Crystal record: AgSn2Te3 (Immm)

The starting structure is a calculated one from the Alexandria database (agm003417846).

How was it computed?
The geometry is from r2SCAN (VASP, 450 eV cutoff) under symmetry constraints. Values from PBEsol (VASP) and the machine-learned potential PET-OMat-S follow a separate relaxation.

Computing times, on virtual CPUs of a shared AMD EPYC server
Method | k-points | One run
r2SCAN (VASP) | 9×9×9 | not given
r2SCAN (GPAW) | 9×9×9 | 13 min on 8 CPUs
PBEsol (VASP) | 9×9×9 | not given
r2SCAN-L (VASP) | 9×9×9 | not given
PET-OMat-S | n/a | under 1 s on 1 CPU
One run is the wall time to compute the 6-atom cell from scratch, at fixed geometry with those k-points, plus any analysis of its bands, orbitals and charges, which differs between methods.

The density of states is a broadened average over interpolated bands, and can be 20% or more from the value at the Fermi level itself.

Where are the atoms?
The crystal is orthorhombic (Immm). Its primitive cell in JSON:
{"lattice_angstrom": [[-4.3817, 0.0, 0.0], [0.0, 6.1505, 0.0], [2.1908, -3.0753, -6.5015]], "species": ["Ag", "Sn", "Sn", "Te", "Te", "Te"], "fractional": [[0.0, 0.0, 0.0], [0.6701, 0.6701, 0.3402], [0.3299, 0.3299, 0.6598], [0.0, 0.5, 0.0], [0.3391, 0.8391, 0.6782], [0.6609, 0.1609, 0.3218]]}

What does the calculation predict?
Property | r2SCAN | PBEsol | PET-OMat-S
Formation energy (eV/atom) | −0.204 | −0.200 | −0.208
Volume per atom (Å³) | 29.20 | 28.01 | 29.74
Bulk modulus (GPa) | n/a | n/a | 46
Density of states at E_F (states/eV per atom) | 0.38 | 0.39 | n/a

It has no band gap in r2SCAN, and the states at the Fermi level are mainly Te p and Sn s.

What has been measured?
A sample of this composition has been made, with a cell that fits Fm-3m (Mizuguchi et al., 2016).

What is known of its stability?
At 0 K, PET-OMat-S finds it unstable, with imaginary vibration in a supercell of 24 atoms (down to 27i cm⁻¹).